Crystal record: Ag2HgGeS4 (I-42m)

This crystal was built from Ag2HgGeTe4 (I-42m) by replacing Te by S.

Method
The geometry is from r2SCAN (our DFT code, 500 eV cutoff) under symmetry constraints. Values from the hybrid HSE06 (our DFT code) follow a separate relaxation.

Computing times, on virtual CPUs of a shared AMD EPYC server
Method | k-points | One run
r2SCAN (our DFT code) | 6×6×6 | 52 s on 1 CPU
MS2 (GPAW) | 6×6×6 | not given
TASK (VASP) | 6×6×6 | not given
HSE12 (our DFT code) | 3×3×3 | 49 s on 1 CPU
HSE06 (our DFT code) | 3×3×3 | 47 s on 1 CPU
One run is the wall time to compute the 8-atom cell from scratch, at fixed geometry with those k-points, plus any analysis of its bands, orbitals and charges, which differs between methods. Semilocal runs correct the energies, forces and stresses of HSE12 (our DFT code) and HSE06 (our DFT code) for a coarse k-mesh, and a single run's time leaves them out.

Spin-orbit coupling is left out of the properties listed below, though the crystal holds Hg. The formation energy's elemental references include the S8 molecule. For the thermal conductivity, force constants were fitted to randomly displaced supercells, with k-meshes of their own, for the phonons' Boltzmann equation with three-phonon, four-phonon and isotope scattering. The crystal is perfect, ordered and at its 0 K volume, and conduction and scattering by electrons are left out. With r2SCAN or PBEsol, half of about 90 measured crystals came within a fifth and nine in ten within a factor of 2, not counting the softest and most anharmonic, for which no value is given. Heat that tunnels between modes is added, by Wigner's formula. Where a gap was too narrow for Born charges, long-range dipole forces are left out, which in tests changed a value by up to about 10%. A learned potential lacks long-range dipole forces, and is typically 10 to 25% from DFT. The HSE06 k-mesh is coarse, which can put its gap about 0.1 eV off.

Structure
The crystal is tetragonal (I-42m). Its primitive cell in extended XYZ format, in Å:
8
Lattice="-2.8143 2.8143 5.8466 2.8143 -2.8143 5.8466 2.8143 2.8143 -5.8466" pbc="T T T"
Ge 0 0 5.847
Ag 2.814 0 2.923
Ag 0 2.814 2.923
S 1.256 -1.256 4.486
S 1.558 1.558 1.36
S -1.256 1.256 4.486
S 1.256 1.256 7.207
Hg 0 0 0

Stability
At 0 K, r2SCAN finds no imaginary vibration at the zone centre.

Properties
Property | Method and value
Band gap (eV) | r2SCAN gives 0.55, HSE06 gives 1.27
Formation energy (eV/atom) | r2SCAN gives −0.308, HSE06 gives −0.313
Volume per atom (Å³) | r2SCAN gives 23.15, HSE06 gives 23.35
Mean lattice thermal conductivity at 300 K (W/(m K)) | r2SCAN gives 0.479

In r2SCAN the gap is direct; the valence edge is mainly S p and Ag d. In VASP, PBEsol gives a mean lattice thermal conductivity at 300 K of 0.608 W/(m K) (while in our DFT code it gives 0.710 W/(m K)). The machine-learned potential PET-OMAD-S disagrees on the mean lattice thermal conductivity at 300 K, giving 0.766 W/(m K). PBEsol in our DFT code disagrees on the mean lattice thermal conductivity at 300 K, giving 0.710 W/(m K).